Relaxed structures: PbCdSn4S6

In PbCdSn4S6 at 6 GPa, every S atom was replaced by Se or Te. Each began in the structure of PbCdSn4S6, and the atoms and the lattice relaxed at 6 GPa within its symmetry.

PbCdSn4S6 (P2/m), at 6 GPa, relaxed in mBEEF (VASP):
{"group": "P2/m", "cell": {"a": 6.944, "b": 4.0, "c": 9.669, "beta": 90.13}, "sites": [["Cd", "1e", 0.5, 0.5, 0], ["Pb", "1a", 0, 0, 0], ["S", "1c", 0, 0, 0.5], ["S", "1h", 0.5, 0.5, 0.5], ["S", "2m", 0.3466, 0, 0.1608], ["S", "2n", 0.1819, 0.5, 0.8327], ["Sn", "2m", 0.3381, 0, 0.6683], ["Sn", "2n", 0.1709, 0.5, 0.334]]}

PbCdSn4Se6 (P2/m), at 6 GPa, relaxed in r2SCAN (VASP):
{"group": "P2/m", "cell": {"a": 7.17, "b": 4.128, "c": 9.993, "beta": 90.1}, "sites": [["Cd", "1e", 0.5, 0.5, 0], ["Pb", "1a", 0, 0, 0], ["Se", "1c", 0, 0, 0.5], ["Se", "1h", 0.5, 0.5, 0.5], ["Se", "2m", 0.3469, 0, 0.16], ["Se", "2n", 0.1801, 0.5, 0.8325], ["Sn", "2m", 0.3352, 0, 0.6666], ["Sn", "2n", 0.1681, 0.5, 0.3306]]}

PbCdSn4Se6 (P2/m), at 6 GPa, relaxed in PBEsol (VASP):
{"group": "P2/m", "cell": {"a": 7.103, "b": 4.099, "c": 9.848, "beta": 90.03}, "sites": [["Cd", "1e", 0.5, 0.5, 0], ["Pb", "1a", 0, 0, 0], ["Se", "1c", 0, 0, 0.5], ["Se", "1h", 0.5, 0.5, 0.5], ["Se", "2m", 0.3474, 0, 0.8404], ["Se", "2n", 0.1798, 0.5, 0.1679], ["Sn", "2m", 0.3349, 0, 0.3345], ["Sn", "2n", 0.1675, 0.5, 0.6704]]}

PbCdSn4Se6 (P2/m), at 6 GPa, relaxed in mBEEF (VASP):
{"group": "P2/m", "cell": {"a": 7.146, "b": 4.114, "c": 10.012, "beta": 90.06}, "sites": [["Cd", "1e", 0.5, 0.5, 0], ["Pb", "1a", 0, 0, 0], ["Se", "1c", 0, 0, 0.5], ["Se", "1h", 0.5, 0.5, 0.5], ["Se", "2m", 0.3459, 0, 0.1608], ["Se", "2n", 0.1781, 0.5, 0.8323], ["Sn", "2m", 0.3341, 0, 0.6671], ["Sn", "2n", 0.1689, 0.5, 0.3326]]}

PbCdSn4Te6 (P2/m), at 6 GPa, relaxed in r2SCAN (VASP):
{"group": "P2/m", "cell": {"a": 7.522, "b": 4.338, "c": 10.59, "beta": 90.07}, "sites": [["Cd", "1e", 0.5, 0.5, 0], ["Pb", "1a", 0, 0, 0], ["Sn", "2m", 0.3339, 0, 0.3357], ["Sn", "2n", 0.1671, 0.5, 0.6702], ["Te", "1c", 0, 0, 0.5], ["Te", "1h", 0.5, 0.5, 0.5], ["Te", "2m", 0.3445, 0, 0.8384], ["Te", "2n", 0.177, 0.5, 0.1685]]}

PbCdSn4Te6 (P2/m), at 6 GPa, relaxed in PBEsol (VASP):
{"group": "P2/m", "cell": {"a": 7.468, "b": 4.282, "c": 10.437, "beta": 90.2}, "sites": [["Cd", "1e", 0.5, 0.5, 0], ["Pb", "1a", 0, 0, 0], ["Sn", "2m", 0.3336, 0, 0.6641], ["Sn", "2n", 0.1668, 0.5, 0.3287], ["Te", "1c", 0, 0, 0.5], ["Te", "1h", 0.5, 0.5, 0.5], ["Te", "2m", 0.3454, 0, 0.1613], ["Te", "2n", 0.1777, 0.5, 0.8318]]}

PbCdSn4Te6 (P2/m), at 6 GPa, relaxed in mBEEF (VASP):
{"group": "P2/m", "cell": {"a": 7.49, "b": 4.318, "c": 10.448, "beta": 90.03}, "sites": [["Cd", "1e", 0.5, 0.5, 0], ["Pb", "1a", 0, 0, 0], ["Sn", "2m", 0.3338, 0, 0.337], ["Sn", "2n", 0.1666, 0.5, 0.6709], ["Te", "1c", 0, 0, 0.5], ["Te", "1h", 0.5, 0.5, 0.5], ["Te", "2m", 0.3441, 0, 0.8377], ["Te", "2n", 0.1767, 0.5, 0.1688]]}
